Relaxed structures: MgZr6Sn

In MgZr6Sn, one Zr atom in 18 (site 1 of 2) was replaced by Sc, Hf or Ta. All runs used one cell of 24 atoms, in which the atoms and the lattice relaxed.

Sc substituting for Zr (site 1 of 2) in MgZr6Sn (P-6m2), 1 in 18, relaxed in r2SCAN:
24
Lattice="3.1685 -5.4843 -5.1696 -6.3338 0.0019 -5.1696 3.1651 5.4821 -5.1693" pbc="T T T"
Zr 0.014 -1.815 -12.922
Zr 1.579 0.895 -12.926
Sc -1.641 -2.708 -10.339
Mg -0.006 0.004 -10.341
Zr 3.157 -0.049 -10.335
Mg 6.327 0 -10.337
Zr -1.548 2.774 -10.343
Sn -3.157 -1.832 -7.771
Zr 0.015 -1.818 -7.756
Zr -1.578 0.915 -7.761
Zr 1.578 0.91 -7.752
Zr 4.749 0.913 -7.754
Sn 0.007 3.651 -7.754
Sn 3.176 -1.834 -7.737
Zr -1.61 -2.726 -5.187
Zr 1.587 -2.719 -5.166
Zr -3.147 -0.038 -5.172
Mg 0.001 -0.001 -5.169
Zr 3.148 -0.015 -5.173
Zr -1.541 2.744 -5.167
Zr 1.555 2.757 -5.152
Zr 0.001 -1.822 -2.587
Zr -1.582 0.909 -2.578
Zr 1.581 0.896 -2.583

Sc substituting for Zr (site 1 of 2) in MgZr6Sn (P-6m2), 1 in 18, relaxed in PBEsol:
24
Lattice="3.1297 -5.4095 -5.1165 -6.2496 0.0056 -5.1165 3.1199 5.4039 -5.1164" pbc="T T T"
Zr 1.565 0.885 -12.793
Sc -1.615 -2.67 -10.233
Mg -0.007 0.002 -10.234
Zr 3.116 -0.043 -10.23
Zr -1.534 2.732 -10.236
Zr 1.566 -4.51 -7.669
Sn -3.113 -1.806 -7.692
Zr 0.016 -1.801 -7.676
Sn 3.137 -1.81 -7.658
Zr -4.682 0.893 -7.673
Zr -1.561 0.904 -7.68
Zr 1.565 0.898 -7.673
Zr 4.683 0.899 -7.675
Zr -3.114 3.612 -7.673
Sn 0.005 3.6 -7.675
Mg 3.125 -5.405 -5.115
Zr -1.586 -2.688 -5.131
Zr 1.559 -2.682 -5.113
Zr -3.108 -0.032 -5.118
Mg -0.001 0.001 -5.116
Zr 3.102 -0.009 -5.119
Zr -1.527 2.708 -5.115
Zr 1.535 2.717 -5.102
Zr 0.005 -1.804 -2.56

Sc substituting for Zr (site 1 of 2) in MgZr6Sn (P-6m2), 1 in 18, relaxed in HSE06:
24
Lattice="3.1671 -5.4891 -5.1435 -6.3372 -0.0017 -5.1435 3.1694 5.4896 -5.1427" pbc="T T T"
Zr 0.013 -1.815 -12.861
Zr 1.577 0.894 -12.855
Sc -1.643 -2.713 -10.287
Zr 3.159 -0.053 -10.282
Mg -0.007 0.007 -10.29
Mg 6.327 0.002 -10.283
Zr -1.543 2.778 -10.29
Sn -3.161 -1.835 -7.731
Zr 0.015 -1.815 -7.715
Sn 3.175 -1.835 -7.7
Zr -1.578 0.916 -7.722
Zr 1.575 0.91 -7.714
Zr 4.75 0.917 -7.715
Sn 0.01 3.654 -7.715
Zr -1.614 -2.725 -5.165
Zr 1.595 -2.72 -5.139
Zr -3.149 -0.044 -5.145
Mg 0.001 -0.001 -5.143
Zr 3.152 -0.022 -5.148
Zr -1.537 2.748 -5.141
Zr 1.552 2.759 -5.122
Zr -0.001 -1.82 -2.572
Zr -1.583 0.908 -2.564
Zr 1.579 0.894 -2.572

Hf substituting for Zr (site 1 of 2) in MgZr6Sn (P-6m2), 1 in 18, relaxed in r2SCAN:
24
Lattice="3.1622 -5.478 -5.1653 -6.3252 -0.0005 -5.1653 3.1631 5.4786 -5.1653" pbc="T T T"
Zr -0.006 -1.82 -12.903
Mg -3.161 -5.472 -10.328
Hf -1.612 -2.722 -10.331
Zr 1.606 -2.723 -10.329
Zr -3.159 -0.039 -10.33
Mg -0.005 -0.005 -10.333
Zr 3.16 -0.04 -10.33
Zr -1.548 2.761 -10.331
Zr -1.59 -4.563 -7.758
Sn -3.159 -1.827 -7.753
Zr -0.004 -1.825 -7.759
Sn 3.165 -1.829 -7.743
Zr -4.747 0.916 -7.737
Zr -1.572 0.911 -7.749
Zr 1.577 0.907 -7.749
Zr 4.744 0.913 -7.748
Sn 0.001 3.652 -7.748
Zr -1.612 -2.722 -5.168
Zr 1.616 -2.722 -5.166
Zr -3.164 -0.029 -5.167
Mg 0.002 -0.001 -5.165
Zr 1.551 2.758 -5.163
Zr 0.003 -1.819 -2.582
Zr -1.575 0.906 -2.581

Hf substituting for Zr (site 1 of 2) in MgZr6Sn (P-6m2), 1 in 18, relaxed in PBEsol:
24
Lattice="3.1184 -5.4026 -5.1168 -6.238 -0.0007 -5.1168 3.1196 5.4034 -5.1169" pbc="T T T"
Zr -0.006 -1.801 -12.783
Mg -3.119 -5.399 -10.231
Hf -1.583 -2.688 -10.234
Zr 1.581 -2.688 -10.233
Zr -3.116 -0.034 -10.233
Mg -0.003 -0.003 -10.236
Zr 3.117 -0.034 -10.233
Zr -1.53 2.721 -10.234
Zr -1.562 -4.498 -7.685
Sn -3.117 -1.802 -7.679
Zr -0.004 -1.805 -7.685
Sn 3.121 -1.803 -7.671
Zr -4.677 0.905 -7.665
Zr -1.557 0.902 -7.677
Zr 1.56 0.899 -7.676
Zr 4.673 0.905 -7.675
Sn 0.001 3.602 -7.675
Zr -1.585 -2.687 -5.12
Zr 1.59 -2.687 -5.117
Zr -3.12 -0.026 -5.118
Mg 0.002 -0.001 -5.117
Zr 1.535 2.717 -5.114
Zr 0.002 -1.8 -2.558
Zr -1.559 0.897 -2.557

Hf substituting for Zr (site 1 of 2) in MgZr6Sn (P-6m2), 1 in 18, relaxed in HSE06:
24
Lattice="3.1645 -5.4847 -5.1347 -6.3322 -0.0018 -5.1347 3.1677 5.4866 -5.1347" pbc="T T T"
Zr -0.005 -1.817 -12.83
Zr -1.579 0.912 -12.837
Zr 1.571 0.913 -12.844
Hf -1.617 -2.724 -10.269
Zr 1.614 -2.721 -10.269
Zr -3.163 -0.044 -10.269
Mg -0.004 -0.002 -10.27
Zr 3.165 -0.044 -10.269
Zr -1.544 2.766 -10.269
Sn -3.163 -1.831 -7.705
Zr -0.003 -1.821 -7.71
Sn 3.168 -1.83 -7.699
Zr -1.572 0.911 -7.702
Zr 1.575 0.907 -7.702
Sn 0.002 3.656 -7.702
Mg 3.164 -5.48 -5.134
Zr -1.618 -2.723 -5.137
Zr 1.621 -2.723 -5.135
Zr -3.169 -0.039 -5.136
Mg 0.001 -0.001 -5.135
Zr 1.549 2.763 -5.133
Zr 0.002 -1.818 -2.567
Zr -1.575 0.906 -2.568
Zr 1.576 0.913 -2.559

Ta substituting for Zr (site 1 of 2) in MgZr6Sn (P-6m2), 1 in 18, relaxed in r2SCAN:
24
Lattice="3.1291 -5.458 -5.1532 -6.2913 -0.0192 -5.1532 3.1633 5.4789 -5.1544" pbc="T T T"
Zr -0.047 -1.816 -12.842
Mg -3.157 -5.468 -10.302
Ta -1.574 -2.742 -10.307
Zr 1.56 -2.717 -10.306
Zr -3.088 -0.1 -10.301
Mg -0.004 -0.008 -10.312
Zr 3.144 -0.027 -10.312
Zr -1.532 2.752 -10.303
Zr -1.612 -4.527 -7.772
Zr -0.042 -1.826 -7.774
Sn -3.152 -1.825 -7.73
Sn 3.135 -1.815 -7.731
Zr -4.73 0.931 -7.686
Zr -1.568 0.916 -7.723
Zr 1.566 0.904 -7.728
Zr 4.702 0.939 -7.731
Sn 0.002 3.652 -7.731
Zr -1.597 -2.725 -5.156
Zr 1.673 -2.732 -5.159
Zr -3.158 -0.01 -5.154
Mg 0.016 -0.009 -5.154
Zr 1.562 2.747 -5.151
Zr 0.001 -1.807 -2.579
Zr -1.576 0.901 -2.585

Ta substituting for Zr (site 1 of 2) in MgZr6Sn (P-6m2), 1 in 18, relaxed in PBEsol:
24
Lattice="3.0838 -5.3833 -5.1081 -6.204 -0.021 -5.1081 3.121 5.4058 -5.1091" pbc="T T T"
Zr -0.046 -1.797 -12.731
Mg -3.114 -5.398 -10.211
Ta -1.542 -2.712 -10.217
Zr 1.535 -2.683 -10.216
Zr -3.046 -0.096 -10.214
Mg -0.002 -0.007 -10.222
Zr 3.103 -0.023 -10.219
Zr -1.511 2.71 -10.215
Zr -1.586 -4.465 -7.702
Zr 1.52 -4.489 -7.67
Sn -3.11 -1.8 -7.663
Zr -0.039 -1.804 -7.705
Sn 3.088 -1.789 -7.662
Zr -1.556 0.909 -7.655
Zr 1.547 0.901 -7.662
Zr 4.629 0.932 -7.663
Sn 0.001 3.604 -7.663
Zr -4.661 0.916 -7.62
Zr -1.569 -2.693 -5.112
Zr 1.645 -2.697 -5.111
Zr -3.113 -0.008 -5.109
Mg 0.017 -0.009 -5.108
Zr 1.548 2.706 -5.105
Zr -0.006 -1.789 -2.555

Ta substituting for Zr (site 1 of 2) in MgZr6Sn (P-6m2), 1 in 18, relaxed in HSE06:
24
Lattice="3.1337 -5.4629 -5.1183 -6.2978 -0.0176 -5.1183 3.1648 5.4815 -5.1191" pbc="T T T"
Zr -0.045 -1.817 -12.761
Mg -3.158 -5.472 -10.233
Ta -1.589 -2.736 -10.237
Zr 1.569 -2.716 -10.236
Zr -3.098 -0.099 -10.232
Mg -0.004 -0.009 -10.241
Zr 3.149 -0.035 -10.241
Zr -1.528 2.755 -10.234
Zr -1.613 -4.532 -7.712
Sn -3.153 -1.827 -7.676
Zr -0.04 -1.825 -7.714
Sn 3.14 -1.818 -7.679
Zr -1.565 0.914 -7.674
Zr 1.567 0.899 -7.675
Zr 4.713 0.934 -7.678
Sn 0.001 3.655 -7.678
Zr -4.737 0.93 -7.642
Zr -1.606 -2.724 -5.118
Zr 1.671 -2.729 -5.123
Zr -3.161 -0.018 -5.12
Mg 0.012 -0.006 -5.119
Zr 1.557 2.754 -5.12
Zr 0.006 -1.806 -2.562
Zr -1.573 0.899 -2.564

Ta substituting for Zr (site 1 of 2) in MgZr6Sn (P-6m2), 1 in 18, relaxed in HISS:
24
Lattice="3.1506 -5.476 -5.111 -6.3177 -0.0095 -5.111 3.168 5.4871 -5.1121" pbc="T T T"
Zr -1.576 0.912 -12.778
Zr -0.041 -1.819 -12.745
Mg -3.161 -5.475 -10.219
Ta -1.606 -2.729 -10.222
Zr 1.573 -2.72 -10.221
Zr -3.113 -0.09 -10.217
Mg -0.006 -0.009 -10.226
Zr 3.156 -0.036 -10.227
Zr -1.539 2.763 -10.219
Zr 1.548 2.767 -10.22
Zr -1.611 -4.54 -7.699
Sn -3.158 -1.827 -7.666
Zr -0.036 -1.832 -7.7
Sn 3.155 -1.826 -7.668
Zr -1.554 0.909 -7.663
Zr 1.573 0.893 -7.664
Sn -0.004 3.661 -7.667
Zr -4.748 0.938 -7.634
Zr 1.673 -2.734 -5.117
Zr -3.175 -0.011 -5.112
Mg 0.011 -0.005 -5.111
Zr 1.546 2.764 -5.115
Zr 0.014 -1.808 -2.559
Zr -1.564 0.892 -2.56
